Computed properties of VNb7 (P4/mmm)

VNb7 was built from VW7 (P4/mmm) by replacing W by Nb.

How was it computed?
We optimised the atoms and lattice with plane-wave r2SCAN in our DFT code, keeping the symmetry. For comparison we relaxed it with the hybrid HSE06 (our DFT code), PBEsol (our DFT code) and the machine-learned potential PET-OMat-S.

Computing times, on virtual CPUs of a shared AMD EPYC server
Method | k-points | One run
r2SCAN (our DFT code) | 8×8×6 | 48 s on 1 CPU
PBEsol (our DFT code) | 8×8×6 | 27 s on 1 CPU
TPSS (VASP) | 8×8×6 | not given
OFR2 (VASP) | 8×8×6 | not given
HSE06 (our DFT code) | 7×7×5 | 70 s on 6 CPUs
HSE12 (our DFT code) | 7×7×5 | 50 s on 6 CPUs
PET-OMat-S | n/a | under 1 s on 1 CPU
One run is the wall time to compute the 8-atom cell from scratch, at fixed geometry with those k-points, plus any analysis of its bands, orbitals and charges, which differs between methods.

r2SCAN: This metal's shear constants change too much with the k-mesh or smearing to give. HSE06 tends to make a metal's bands too wide and its moments too large, so a GGA is often nearer to measurement. The density of states is a broadened average over interpolated bands, and can be 20% or more from the value at the Fermi level itself.

Where are the atoms?
data_VNb7
_symmetry_space_group_name_H-M 'P4/mmm'
_symmetry_Int_Tables_number 123
_cell_length_a 4.613
_cell_length_b 4.613
_cell_length_c 6.568
_cell_angle_alpha 90
_cell_angle_beta 90
_cell_angle_gamma 90
loop_
_atom_site_label
_atom_site_fract_x
_atom_site_fract_y
_atom_site_fract_z
V1 0 0 0
Nb1 0 0 0.5
Nb2 0.5 0.5 0
Nb3 0.5 0.5 0.5
Nb4 0 0.5 0.2447

What does the calculation predict?
Property | r2SCAN | HSE06 | PBEsol | PET-OMat-S
Formation energy (eV/atom) | 0.029 | 0.041 | 0.027 | 0.033
Volume per atom (Å³) | 17.47 | 17.28 | 16.98 | 17.75
Bulk modulus (GPa) | 176 | n/a | 182 | n/a
Density of states at E_F (states/eV per atom) | 1.53 | 1.24 | 1.56 | n/a
Highest phonon at Γ (cm⁻¹) | n/a | n/a | 228 | 221

It has no band gap in r2SCAN, and the states at the Fermi level are mainly Nb d. It has none in HSE06 or HSE12 either. The tight-binding model GFN1-xTB disagrees on the bulk modulus, giving 124 GPa.

What is known of its stability?
At 0 K, PBEsol finds no imaginary vibration at the zone centre, though PET-OMat-S finds almost no stiffness against one strain. In r2SCAN it is unstable against its elements.